Relaxed structures: MgVO3

Biaxial strain was applied to MgVO3 in the (010) plane. Positive strain is tensile. The atoms and the rest of the lattice relaxed, so that the only stress is the imposed one.

MgVO3 (Cmcm), spin-polarized, relaxed in WC (GPAW):
{"group": "Cmcm", "cell": {"a": 5.252, "b": 10.147, "c": 5.236}, "sites": [["Mg", "4c", 0, 0.0755, 0.25], ["O", "4c", 0, 0.2676, 0.25], ["O", "8e", 0.2372, 0.5, 0], ["V", "4c", 0, 0.4299, 0.25]]}

MgVO3 (Cmcm), -1% biaxial strain in the (010) plane, spin-polarized, relaxed in r2SCAN (VASP):
{"group": "Cmcm", "cell": {"a": 5.195, "b": 10.196, "c": 5.173}, "sites": [["Mg", "4c", 0, 0.0764, 0.25], ["O", "4c", 0, 0.2657, 0.25], ["O", "8e", 0.2387, 0.5, 0], ["V", "4c", 0, 0.4284, 0.25]]}

MgVO3 (Cmcm), -1% biaxial strain in the (010) plane, spin-polarized, relaxed in PBEsol (VASP):
{"group": "Cmcm", "cell": {"a": 5.183, "b": 10.232, "c": 5.167}, "sites": [["Mg", "4c", 0, 0.0779, 0.25], ["O", "4c", 0, 0.2671, 0.25], ["O", "8e", 0.2378, 0.5, 0], ["V", "4c", 0, 0.4291, 0.25]]}

MgVO3 (Cmcm), -2% biaxial strain in the (010) plane, spin-polarized, relaxed in r2SCAN (VASP):
{"group": "Cmcm", "cell": {"a": 5.142, "b": 10.281, "c": 5.121}, "sites": [["Mg", "4c", 0, 0.0783, 0.25], ["O", "4c", 0, 0.2658, 0.25], ["O", "8e", 0.2394, 0.5, 0], ["V", "4c", 0, 0.4274, 0.25]]}

MgVO3 (Cmcm), -2% biaxial strain in the (010) plane, spin-polarized, relaxed in PBEsol (VASP):
{"group": "Cmcm", "cell": {"a": 5.13, "b": 10.321, "c": 5.115}, "sites": [["Mg", "4c", 0, 0.08, 0.25], ["O", "4c", 0, 0.2673, 0.25], ["O", "8e", 0.2386, 0.5, 0], ["V", "4c", 0, 0.4281, 0.25]]}

MgVO3 (Cmcm), -3% biaxial strain in the (010) plane, spin-polarized, relaxed in r2SCAN (VASP):
{"group": "Cmcm", "cell": {"a": 5.09, "b": 10.367, "c": 5.069}, "sites": [["Mg", "4c", 0, 0.0802, 0.25], ["O", "4c", 0, 0.2659, 0.25], ["O", "8e", 0.2401, 0.5, 0], ["V", "4c", 0, 0.4264, 0.25]]}

MgVO3 (Cmcm), -3% biaxial strain in the (010) plane, spin-polarized, relaxed in PBEsol (VASP):
{"group": "Cmcm", "cell": {"a": 5.078, "b": 10.407, "c": 5.063}, "sites": [["Mg", "4c", 0, 0.0821, 0.25], ["O", "4c", 0, 0.2675, 0.25], ["O", "8e", 0.2395, 0.5, 0], ["V", "4c", 0, 0.4273, 0.25]]}

MgVO3 (Cmcm), -3% biaxial strain in the (010) plane, spin-polarized, relaxed in WC (GPAW):
{"group": "Cmcm", "cell": {"a": 5.094, "b": 10.408, "c": 5.079}, "sites": [["Mg", "4c", 0, 0.0819, 0.25], ["O", "4c", 0, 0.2681, 0.25], ["O", "8e", 0.2397, 0.5, 0], ["V", "4c", 0, 0.4272, 0.25]]}

MgVO3 (Cmcm), -3% biaxial strain in the (010) plane, other dimensions held, spin-polarized, relaxed in r2SCAN (VASP):
{"group": "Cmcm", "cell": {"a": 5.09, "b": 10.111, "c": 5.069}, "sites": [["Mg", "4c", 0, 0.0767, 0.25], ["O", "4c", 0, 0.2634, 0.25], ["O", "8e", 0.2402, 0.5, 0], ["V", "4c", 0, 0.4268, 0.25]]}

MgVO3 (Cmcm), -3% biaxial strain in the (010) plane, other dimensions held, spin-polarized, relaxed in PBEsol (VASP):
{"group": "Cmcm", "cell": {"a": 5.078, "b": 10.144, "c": 5.063}, "sites": [["Mg", "4c", 0, 0.0782, 0.25], ["O", "4c", 0, 0.2648, 0.25], ["O", "8e", 0.2394, 0.5, 0], ["V", "4c", 0, 0.4275, 0.25]]}
